Monoclinic CsHSe from first principles

The starting structure is a calculated one from the Alexandria database (agm002085303).

How was it computed?
Quantum ESPRESSO relaxed the cell in rev-vdW-DF2, with SPMS 1.0 norm-conserving PBE pseudopotentials, cutoffs of 70 Ry for the orbitals and 280 Ry for the density, and Gaussian smearing of 0.02 eV. That geometry also served for the hybrid HSE06 (VASP) and LDA+SOC (VASP).

Computing times, on virtual CPUs of a shared Intel Xeon server
Method | k-points | One run
rev-vdW-DF2 (Quantum ESPRESSO) | 8×7×7 | 3.8 min on 2 CPUs
LDA+SOC (VASP) | 8×7×7 | not given
r2SCAN+rVV10 (VASP) | 8×7×7 | not given
PBE0 (VASP) | 4×4×4 | not given
HSE06 (VASP) | 4×4×4 | not given
RPA@r2SCAN (VASP) | n/a | not given
HSE06+BSE (VASP) | 9×7×7 | not given
One run is the wall time to compute the 3-atom cell from scratch, at fixed geometry with those k-points, plus any analysis of its bands, orbitals and charges, which differs between methods. Semilocal runs correct the energies, forces and stresses of HSE06 (VASP) for a coarse k-mesh, and a single run's time leaves them out. The time of a method with +BSE in its name includes its semilocal bands and screening, but not the run whose gap it borrows. The RPA's time for a cell covers about twenty starts of its program, on the primitive cell and several k-meshes, which count as one run.

The HSE06 k-mesh is coarse, which can put its gap about 0.05 eV off.

Where are the atoms?
data_CsHSe
_symmetry_space_group_name_H-M 'Pm'
_symmetry_Int_Tables_number 6
_cell_length_a 4.026
_cell_length_b 4.634
_cell_length_c 4.571
_cell_angle_alpha 90
_cell_angle_beta 91.21
_cell_angle_gamma 90
loop_
_atom_site_label
_atom_site_fract_x
_atom_site_fract_y
_atom_site_fract_z
H1 0.7095 0.5 0.4842
Se1 0.3524 0.5 0.5586
Cs1 0.8724 0 0.039

What is known of its stability?
At 0 K, rev-vdW-DF2 finds almost no stiffness against one strain, though r2SCAN+rVV10 in the program VASP finds no imaginary vibration at the zone centre. The RPA's numerical error is about 5 meV per atom in a crystal with a clear gap and 15 in one without, or at times three times that, so it doesn't resolve smaller differences. In RPA@r2SCAN (VASP), at the rev-vdW-DF2 geometry and so with some strain energy, this crystal's formation energy from the elements is −0.849 eV/atom.

What does the calculation predict?
Method | Band gap (eV) | Formation energy (eV/atom) | Volume per atom (Å³) | Harmonic-mean electron mass (m_e)
rev-vdW-DF2 | 2.34 | −0.764 | 28.42 | 0.399
HSE06 | 3.44 | n/a | n/a | 0.404
LDA+SOC | 2.14 | n/a | n/a | n/a

In rev-vdW-DF2 the gap is indirect; the valence edge is mainly Se p. AK13 in the program VASP disagrees on the harmonic-mean electron mass, giving 0.606 m_e. Excitons were added by the Bethe-Salpeter equation (HSE06+BSE, in VASP), on r2SCAN bands moved rigidly to the gap of HSE06. In tests, such excitons' binding energies lay 10 to 90% above those of published calculations. The ions are held still. In a polar crystal their screening weakens the real binding, at times severalfold if it is well under 1 eV. The equation's k-mesh and limited bands can put its refractive index 5% off, or 10% near the absorption edge. HSE06's gap is often 1 to 3 eV too narrow in a wide-gap crystal, and about 1 eV in a thin film, which puts the excitons too low by as much, and an index up to 15% too high. In HSE06+BSE, the lowest direct exciton's binding energy is 0.66 eV, the lowest bright exciton's energy is 2.88 eV and the mean refractive index at 589 nm is 2.11. The binding energy counts from the smallest direct gap, and that exciton is bright.